Crystal record: Hf2Zr4Ni3Ru3 (I4/mmm)

Hf2Zr4Ni3Ru3 was built from HfZr2Ru3 (P4/mmm) by replacing 50% of the Ru by Ni in an ordered pattern.

How was it computed?
r2SCAN: meta-GGA DFT (our DFT code), gave the structure
HSE06: hybrid DFT (our DFT code), relaxed for itself
PBEsol: plane-wave DFT (our DFT code), relaxed for itself

Computing times, on virtual CPUs of a shared AMD EPYC server
Method | k-points | One run
r2SCAN (our DFT code) | 7×7×7 | 1.7 min on 1 CPU
PBEsol (our DFT code) | 7×7×7 | 66 s on 1 CPU
r2SCAN (our DFT code, second run) | 7×7×7 | 62 s on 1 CPU
HSE06 (our DFT code) | 7×7×7 | 1.7 min on 16 CPUs
HSEsol (our DFT code) | 7×7×7 | 80 s on 16 CPUs
One run is the wall time to compute the 12-atom cell from scratch, at fixed geometry with those k-points, plus any analysis of its bands, orbitals and charges, which differs between methods.

The properties listed below are for a state with no moment on Ni. HSE06 tends to make a metal's bands too wide and its moments too large, so a GGA is often nearer to measurement. The density of states is a broadened average over interpolated bands, and can be 20% or more from the value at the Fermi level itself.

Where are the atoms?
The crystal is tetragonal (I4/mmm). Its primitive cell in extended XYZ format, in Å:
12
Lattice="0 -3.2225 3.2225 0 -3.2225 -3.2225 9.6878 3.2225 0" pbc="T T T"
Zr 3.224 0 0
Zr 3.224 -3.222 0
Zr 6.464 0 0
Zr 6.464 -3.222 0
Ni 4.844 -1.611 -1.611
Ni 1.495 -1.611 1.611
Ni 8.192 -1.611 1.611
Ru 4.844 -1.611 1.611
Ru 1.601 -1.611 -1.611
Ru 8.086 -1.611 -1.611
Hf 0 0 0
Hf 0 -3.222 0

What is known of its stability?
At 0 K, r2SCAN finds no imaginary vibration at the zone centre, though the machine-learned potential SevenNet-l3i5 finds it unstable, with imaginary vibration at the zone centre (down to 53i cm⁻¹).

What does the calculation predict?
Property | Method and value
Formation energy (eV/atom) | r2SCAN gives −0.514, HSE06 gives −0.569, PBEsol gives −0.488
Volume per atom (Å³) | r2SCAN gives 16.77, HSE06 gives 16.72, PBEsol gives 16.37
Bulk modulus (GPa) | PBEsol gives 176
Density of states within 0.4 eV of E_F (states/eV per atom) | r2SCAN gives 0.78, HSE06 gives 0.58, PBEsol gives 0.82
Shear modulus (GPa) | PBEsol gives 45

It has no band gap in r2SCAN. It has none in HSE06 or HSEsol either. MS0 in the program VASP has no result, as its relaxation didn't settle in 14 steps.